Relaxed structures: Au7GaSn2Sb2

One point defect at a time was put into Au7GaSn2Sb2: Ga-on-Sn antisite; Sn-on-Au antisite (12-fold site); Sn-on-Au antisite (6-fold site). The perfect cell has 24 atoms. Its lattice was held, and the atoms relaxed.

Au7GaSn2Sb2 (I4/mmm), relaxed in r2SCAN:
{"group": "I4/mmm", "cell": {"a": 4.101, "c": 32.39}, "sites": [["Au", "2a", 0, 0, 0], ["Au", "4e", 0, 0, 0.2046], ["Au", "8g", 0, 0.5, 0.0643], ["Ga", "2b", 0, 0, 0.5], ["Sb", "4e", 0, 0, 0.2885], ["Sn", "4e", 0, 0, 0.1211]]}

Au7GaSn2Sb2 (I4/mmm), relaxed in PBEsol:
{"group": "I4/mmm", "cell": {"a": 4.047, "c": 32.451}, "sites": [["Au", "2a", 0, 0, 0], ["Au", "4e", 0, 0, 0.2044], ["Au", "8g", 0, 0.5, 0.0639], ["Ga", "2b", 0, 0, 0.5], ["Sb", "4e", 0, 0, 0.288], ["Sn", "4e", 0, 0, 0.1216]]}

A neutral Ga-on-Sn antisite in Au7GaSn2Sb2 (I4/mmm), 24-atom cell, relaxed in r2SCAN:
24
Lattice="4.1009 4.1009 0 4.1009 -4.1009 0 -2.0505 -2.0505 -16.1948" pbc="T T T"
Au 2.05 -2.05 -16.159
Ga 0 0 -16.155
Ga 4.101 0 -16.155
Au 2.05 2.05 -16.166
Au 2.05 -4.131 -14.03
Au -0.03 -2.05 -14.03
Au 4.131 -2.05 -14.03
Au 2.05 0.03 -14.03
Ga 2.05 2.05 -12.305
Sn 2.05 -2.05 -12.248
Au 2.05 2.05 -9.776
Au 2.05 -2.05 -9.544
Sb 0 0 -9.401
Sb 4.101 0 -9.395
Sb 2.05 2.05 -7.014
Sb 2.05 -2.05 -6.824
Au 0 0 -6.664
Au 4.101 0 -6.661
Sn 0 0 -3.93
Sn 4.101 0 -3.926
Au 4.101 -2.052 -2.071
Au 2.049 0 -2.071
Au 6.152 0 -2.071
Au 4.101 2.052 -2.071

A neutral Ga-on-Sn antisite in Au7GaSn2Sb2 (I4/mmm), 24-atom cell, relaxed in PBEsol:
24
Lattice="4.0471 4.0471 0 4.0471 -4.0471 0 -2.0236 -2.0236 -16.2257" pbc="T T T"
Au 2.024 -2.024 -16.187
Ga 0 0 -16.188
Ga 4.047 0 -16.188
Au 2.024 2.024 -16.196
Au 2.024 -4.071 -14.077
Au -0.024 -2.023 -14.077
Au 4.071 -2.024 -14.077
Au 2.023 0.024 -14.077
Sn 2.024 -2.024 -12.251
Ga 2.024 2.024 -12.327
Au 2.024 2.024 -9.812
Au 2.024 -2.024 -9.557
Sb 0 0 -9.401
Sb 4.047 0 -9.396
Sb 2.024 2.024 -7.053
Sb 2.024 -2.024 -6.839
Au 0 0 -6.667
Au 4.047 0 -6.664
Sn 0 0 -3.95
Sn 4.047 0 -3.946
Au 4.047 -2.024 -2.058
Au 2.023 0 -2.058
Au 6.071 0 -2.058
Au 4.047 2.024 -2.058

A neutral Sn-on-Au antisite (12-fold site) in Au7GaSn2Sb2 (I4/mmm), 24-atom cell, relaxed in r2SCAN:
{"group": "Cmmm", "cell": {"a": 5.8, "b": 32.39, "c": 5.8}, "sites": [["Au", "2c", 0, 0.5, 0.5], ["Au", "4i", 0, 0.2048, 0], ["Au", "4j", 0, 0.2933, 0.5], ["Au", "16r", 0.2469, 0.4335, 0.2528], ["Ga", "2b", 0, 0.5, 0], ["Ga", "2d", 0, 0, 0.5], ["Sb", "4i", 0, 0.2882, 0], ["Sb", "4j", 0, 0.2097, 0.5], ["Sn", "2a", 0, 0, 0], ["Sn", "4i", 0, 0.1221, 0], ["Sn", "4j", 0, 0.3755, 0.5]]}

A neutral Sn-on-Au antisite (12-fold site) in Au7GaSn2Sb2 (I4/mmm), 24-atom cell, relaxed in PBEsol:
{"group": "Cmmm", "cell": {"a": 5.723, "b": 32.451, "c": 5.723}, "sites": [["Au", "2c", 0, 0.5, 0.5], ["Au", "4i", 0, 0.2048, 0], ["Au", "4j", 0, 0.2928, 0.5], ["Au", "16r", 0.2469, 0.4339, 0.253], ["Ga", "2b", 0, 0.5, 0], ["Ga", "2d", 0, 0, 0.5], ["Sb", "4i", 0, 0.2879, 0], ["Sb", "4j", 0, 0.2095, 0.5], ["Sn", "2a", 0, 0, 0], ["Sn", "4i", 0, 0.1227, 0], ["Sn", "4j", 0, 0.3747, 0.5]]}

A neutral Sn-on-Au antisite (6-fold site) in Au7GaSn2Sb2 (I4/mmm), 24-atom cell, relaxed in r2SCAN:
24
Lattice="4.1009 4.1009 0 4.1009 -4.1009 0 -2.0505 -2.0505 -16.1948" pbc="T T T"
Au 2.053 -4.112 -14.179
Au 4.112 -2.053 -14.179
Au -0.012 -2.048 -14.179
Au 2.048 0.012 -14.179
Sn 2.05 -2.05 -12.368
Sn 2.05 2.05 -12.28
Au 2.05 -2.05 -9.697
Sb 0 0 -9.465
Sb 4.101 0 -9.464
Sn 2.05 2.05 -8.956
Sb 2.05 -2.05 -6.985
Au 0 0 -6.68
Au 4.101 0 -6.672
Sb 2.05 2.05 -6.091
Sn 0 0 -3.976
Sn 4.101 0 -3.96
Au 4.094 -2.054 -2.11
Au 2.047 -0.007 -2.11
Au 6.155 0.007 -2.11
Au 4.108 2.054 -2.11
Ga 2.05 2.05 -0.09
Ga 2.05 -2.05 -0.021
Au 0 0 -0.038
Au 4.101 0 -0.047

A neutral Sn-on-Au antisite (6-fold site) in Au7GaSn2Sb2 (I4/mmm), 24-atom cell, relaxed in PBEsol:
24
Lattice="4.0471 4.0471 0 4.0471 -4.0471 0 -2.0236 -2.0236 -16.2257" pbc="T T T"
Au 2.025 -4.066 -14.21
Au -0.019 -2.022 -14.21
Au 4.066 -2.025 -14.21
Au 2.022 0.019 -14.21
Sn 2.024 -2.024 -12.39
Sn 2.024 2.024 -12.229
Au 2.024 -2.024 -9.735
Sb 0 0 -9.564
Sb 4.047 0 -9.572
Sn 2.024 2.024 -8.769
Sb 2.024 -2.024 -7.037
Au 0 0 -6.762
Au 4.047 0 -6.764
Sb 2.024 2.024 -5.906
Sn 0 0 -4.027
Sn 4.047 0 -4.024
Au 4.042 -2.024 -2.11
Au 2.023 -0.005 -2.11
Au 6.071 0.005 -2.11
Au 4.052 2.024 -2.11
Ga 2.024 2.024 -0.083
Ga 2.024 -2.024 -0.037
Au 0 0 -0.04
Au 4.047 0 -0.038
